Relaxed structures: Ba2Zn2GeSn

A uniaxial stress strained Ba2Zn2GeSn along [0001]. Positive strain is tensile. The atoms and the rest of the lattice relaxed, so that the only stress is the imposed one.

Ba2Zn2GeSn (P-6m2), relaxed in PBEsol (GPAW):
{"group": "P-6m2", "cell": {"a": 4.517, "c": 9.756}, "sites": [["Ba", "2g", 0, 0, 0.2402], ["Ge", "1e", "2/3", "1/3", 0], ["Sn", "1d", "1/3", "2/3", 0.5], ["Zn", "1c", "1/3", "2/3", 0], ["Zn", "1f", "2/3", "1/3", 0.5]]}

Ba2Zn2GeSn (P-6m2), -3% uniaxial strain along [0001], relaxed in r2SCAN (VASP):
{"group": "P-6m2", "cell": {"a": 4.595, "c": 9.61}, "sites": [["Ba", "2g", 0, 0, 0.2415], ["Ge", "1e", "2/3", "1/3", 0], ["Sn", "1d", "1/3", "2/3", 0.5], ["Zn", "1c", "1/3", "2/3", 0], ["Zn", "1f", "2/3", "1/3", 0.5]]}

Ba2Zn2GeSn (P-6m2), -3% uniaxial strain along [0001], relaxed in PBEsol (GPAW):
{"group": "P-6m2", "cell": {"a": 4.548, "c": 9.463}, "sites": [["Ba", "2g", 0, 0, 0.2407], ["Ge", "1e", "2/3", "1/3", 0], ["Sn", "1d", "1/3", "2/3", 0.5], ["Zn", "1c", "1/3", "2/3", 0], ["Zn", "1f", "2/3", "1/3", 0.5]]}

Ba2Zn2GeSn (P-6m2), -1.5% uniaxial strain along [0001], relaxed in r2SCAN (VASP):
{"group": "P-6m2", "cell": {"a": 4.577, "c": 9.758}, "sites": [["Ba", "2g", 0, 0, 0.2411], ["Ge", "1e", "2/3", "1/3", 0], ["Sn", "1d", "1/3", "2/3", 0.5], ["Zn", "1c", "1/3", "2/3", 0], ["Zn", "1f", "2/3", "1/3", 0.5]]}

Ba2Zn2GeSn (P-6m2), -1.5% uniaxial strain along [0001], relaxed in PBEsol (GPAW):
{"group": "P-6m2", "cell": {"a": 4.531, "c": 9.61}, "sites": [["Ba", "2g", 0, 0, 0.2404], ["Ge", "1e", "2/3", "1/3", 0], ["Sn", "1d", "1/3", "2/3", 0.5], ["Zn", "1c", "1/3", "2/3", 0], ["Zn", "1f", "2/3", "1/3", 0.5]]}

Ba2Zn2GeSn (P-6m2), +1.5% uniaxial strain along [0001], relaxed in r2SCAN (VASP):
{"group": "P-6m2", "cell": {"a": 4.548, "c": 10.055}, "sites": [["Ba", "2g", 0, 0, 0.2399], ["Ge", "1e", "2/3", "1/3", 0], ["Sn", "1d", "1/3", "2/3", 0.5], ["Zn", "1c", "1/3", "2/3", 0], ["Zn", "1f", "2/3", "1/3", 0.5]]}

Ba2Zn2GeSn (P-6m2), +1.5% uniaxial strain along [0001], relaxed in PBEsol (GPAW):
{"group": "P-6m2", "cell": {"a": 4.506, "c": 9.902}, "sites": [["Ba", "2g", 0, 0, 0.2402], ["Ge", "1e", "2/3", "1/3", 0], ["Sn", "1d", "1/3", "2/3", 0.5], ["Zn", "1c", "1/3", "2/3", 0], ["Zn", "1f", "2/3", "1/3", 0.5]]}

Ba2Zn2GeSn (P-6m2), +3% uniaxial strain along [0001], relaxed in r2SCAN (VASP):
{"group": "P-6m2", "cell": {"a": 4.538, "c": 10.204}, "sites": [["Ba", "2g", 0, 0, 0.2397], ["Ge", "1e", "2/3", "1/3", 0], ["Sn", "1d", "1/3", "2/3", 0.5], ["Zn", "1c", "1/3", "2/3", 0], ["Zn", "1f", "2/3", "1/3", 0.5]]}

Ba2Zn2GeSn (P-6m2), +3% uniaxial strain along [0001], relaxed in PBEsol (GPAW):
{"group": "P-6m2", "cell": {"a": 4.495, "c": 10.049}, "sites": [["Ba", "2g", 0, 0, 0.2402], ["Ge", "1e", "2/3", "1/3", 0], ["Sn", "1d", "1/3", "2/3", 0.5], ["Zn", "1c", "1/3", "2/3", 0], ["Zn", "1f", "2/3", "1/3", 0.5]]}

Ba2Zn2GeSn (P-6m2), +3% uniaxial strain along [0001], other dimensions held, relaxed in r2SCAN (VASP):
{"group": "P-6m2", "cell": {"a": 4.56, "c": 10.204}, "sites": [["Ba", "2g", 0, 0, 0.2398], ["Ge", "1e", "2/3", "1/3", 0], ["Sn", "1d", "1/3", "2/3", 0.5], ["Zn", "1c", "1/3", "2/3", 0], ["Zn", "1f", "2/3", "1/3", 0.5]]}

Ba2Zn2GeSn (P-6m2), +3% uniaxial strain along [0001], other dimensions held, relaxed in PBEsol (GPAW):
{"group": "P-6m2", "cell": {"a": 4.517, "c": 10.049}, "sites": [["Ba", "2g", 0, 0, 0.2402], ["Ge", "1e", "2/3", "1/3", 0], ["Sn", "1d", "1/3", "2/3", 0.5], ["Zn", "1c", "1/3", "2/3", 0], ["Zn", "1f", "2/3", "1/3", 0.5]]}
